Crystal record: Nd2Fe4Co13 (R3m)

The starting structure is Materials Project mp-1220336.

Method
VASP relaxed the atoms and the lattice in PBE, with PBE PAW potentials (Fe_pv, Co, Nd_3), a 520 eV cutoff, Gaussian smearing of 0.1 eV and 4×4×4 k-points along the computed cell's own vectors. The spins are collinear and spin–orbit coupling is left out, so no moment has an orbital part. An atom's moment is the part within a sphere round it, so the atoms' moments needn't add up to the cell's. In a test, such moments on V to Ni lay typically 0.2 to 0.4 μB from measured ordered moments.

Computing times, on virtual CPUs of a shared server
Method | k-points | Work | Runs | Total CPU time
PBE (VASP) | 4×4×4 | 1 cell of 19 atoms, relaxed | 2 | 51 min
A total includes any relaxation, mostly from another method's geometry, and further runs for band edges, spin states, other properties or references, whose cells and meshes can differ.

The 4f electrons of Nd are frozen in the core, as in Nd³⁺, so no computed moment includes theirs. By Hund's rules the free ion has 3.27 μB, from spin and orbit together, and a crystal's field can lower that. The PBE formation energy is against the pure elements, each relaxed by the same method, and has no fitted corrections. In a test on known compounds, such values lay typically 0.05 eV per atom from measured enthalpies, and over 0.18 in one case of ten. It doesn't show whether the crystal is stable against other compounds.

Results
Property | Method and value
Net spin moment of the 19-atom cell, without the 4f electrons of Nd | PBE gives 28.48 μB
Formation energy | PBE gives −0.056 eV/atom
Volume | PBE gives 13.18 Å³ per atom

In PBE the state given has parallel spins, and no gap or one of under 0.1 eV. Its spins started with sizes of 3 μB on Fe and 2.5 μB on Co. The crystal was relaxed from a start with parallel spins. No other order was tried, so the true one is left open. The relaxation kept the symmetry of the atoms and their starting spins. Any distortions of under 0.02 Å were then averaged out.

Structure
The crystal is trigonal (R3m). Its 19-atom cell in JSON:
{"lattice_angstrom": [[4.2022, 2.4261, 4.094], [-4.2022, 2.4261, 4.094], [0.0, -4.8523, 4.094]], "species": ["Fe", "Fe", "Fe", "Fe", "Co", "Co", "Co", "Co", "Co", "Co", "Co", "Co", "Co", "Co", "Co", "Co", "Co", "Nd", "Nd"], "fractional": [[0.0024, 0.4954, 0.0024], [0.4954, 0.0024, 0.0024], [0.0024, 0.0024, 0.4954], [0.9069, 0.9069, 0.9069], [0.2854, 0.0002, 0.7145], [0.0002, 0.7145, 0.2854], [0.7145, 0.2854, 0.0002], [0.0002, 0.2854, 0.7145], [0.2854, 0.7145, 0.0002], [0.7145, 0.0002, 0.2854], [0.6574, 0.1528, 0.6574], [0.1528, 0.6574, 0.6574], [0.6574, 0.6574, 0.1528], [0.3435, 0.8427, 0.3435], [0.8427, 0.3435, 0.3435], [0.3435, 0.3435, 0.8427], [0.0959, 0.0959, 0.0959], [0.3432, 0.3432, 0.3432], [0.6564, 0.6564, 0.6564]]}

Spin moments in μB, without the 4f electrons of Nd, in the same order of atoms:
PBE: 2.42 2.42 2.42 2.69 1.54 1.54 1.54 1.54 1.54 1.54 1.54 1.54 1.54 1.51 1.51 1.51 1.58 −0.26 −0.26